Relaxed structures: Co2NiPtGe2Si2

The Pt and Ni atoms of Co2NiPtGe2Si2 were arranged in different patterns on the sites that they share. All patterns used one cell of 16 atoms with 4 of these sites, and the atoms and the lattice relaxed.

Co2NiPtGe2Si2 (Pmm2), spin-polarized, relaxed in PBEsol (VASP):
{"group": "Pmm2", "cell": {"a": 3.108, "b": 3.327, "c": 9.775}, "sites": [["Co", "1a", 0, 0, 0.3271], ["Co", "1a", 0, 0, 0.8433], ["Ge", "1d", 0.5, 0.5, 0.4064], ["Ge", "1d", 0.5, 0.5, 0.9285], ["Ni", "1d", 0.5, 0.5, 0.1682], ["Pt", "1d", 0.5, 0.5, 0.6676], ["Si", "1a", 0, 0, 0.0874], ["Si", "1a", 0, 0, 0.5715]]}

Co2NiPtGe2Si2 (P4mm), spin-polarized, relaxed in PBEsol (VASP):
{"group": "P4mm", "cell": {"a": 3.216, "c": 9.779}, "sites": [["Co", "1b", 0.5, 0.5, 0.3441], ["Co", "1b", 0.5, 0.5, 0.8272], ["Ge", "1a", 0, 0, 0.4282], ["Ge", "1a", 0, 0, 0.9065], ["Ni", "1a", 0, 0, 0.6683], ["Pt", "1a", 0, 0, 0.1673], ["Si", "1b", 0.5, 0.5, 0.0717], ["Si", "1b", 0.5, 0.5, 0.5867]]}
